Computed properties of PdNiInSn (F-43m)

This crystal was modelled from PdNiCuSn (I-4m2) by replacing Cu by In.

How was it computed?
Our DFT code relaxed the cell in PBEsol, with our DFT code's soft PAW datasets, plane waves to 420 eV, Gaussian smearing of 0.1 eV. A copy was also relaxed with the machine-learned potential SevenNet-0.

Computing times, on virtual CPUs of a shared AMD EPYC server
Method | k-points | One run
PBEsol (our DFT code) | 13×13×13 | 54 s on 1 CPU
mBEEF (VASP) | 13×13×13 | not given
revTPSS (VASP) | 13×13×13 | not given
HSE06 (our DFT code) | 11×11×11 | 52 s on 8 CPUs
HSEsol (our DFT code) | 11×11×11 | 60 s on 8 CPUs
SevenNet-0 | n/a | under 1 s on 1 CPU
One run is the wall time to compute the 4-atom cell from scratch, at fixed geometry with those k-points, plus any analysis of its bands, orbitals and charges, which differs between methods.

The cell's proportions changed by 34% as it relaxed. The properties listed below are for a state with no moment on Ni. The plasma energy is the unscreened one, from the bands' slopes on the Fermi surface, which was sampled on a fine grid of its own, and not on the k-mesh. It is not the plasmon's energy, which is shifted by transitions between bands. Among metals that have been measured, Drude fits to optical data mostly come within 10% of such values for simple and noble metals. They are up to about 40% lower for transition metals and their compounds, and lower still for strongly correlated ones. The resistivity is only the part that phonons cause in a perfect, ordered crystal, by the Boltzmann equation with harmonic phonons and no thermal expansion. In tests, half of 74 compounds measured 1.1 to 2 times r2SCAN's value, or 1.2 to 2.1 times PBEsol's, in part from their defects. A quarter measured more, carbides often several times as much, and a few about a third less than was computed.

Where are the atoms?
data_PdNiInSn
_symmetry_space_group_name_H-M 'F-43m'
_symmetry_Int_Tables_number 216
_cell_length_a 6.412
_cell_length_b 6.412
_cell_length_c 6.412
_cell_angle_alpha 90
_cell_angle_beta 90
_cell_angle_gamma 90
loop_
_atom_site_label
_atom_site_fract_x
_atom_site_fract_y
_atom_site_fract_z
Ni1 0 0 0
In1 0.25 0.25 0.75
Pd1 0 0 0.5
Sn1 0.25 0.25 0.25

What is known of its stability?
At 0 K, PBEsol finds no imaginary vibration in a supercell of 500 atoms, though SevenNet-0 finds it unstable, with imaginary vibration at the zone centre (down to 40i cm⁻¹).

What does the calculation predict?
Property | Method and value
Formation energy (eV/atom) | PBEsol gives −0.259, SevenNet-0 gives −0.257
Volume per atom (Å³) | PBEsol gives 16.48, SevenNet-0 gives 17.28
Resistivity from phonons at 300 K (mean over directions), in μΩ cm | PBEsol gives 30.8
Drude plasma energy (mean over directions), in eV | PBEsol gives 6.02

It has no band gap in PBEsol. It has none in HSE06 or HSEsol either.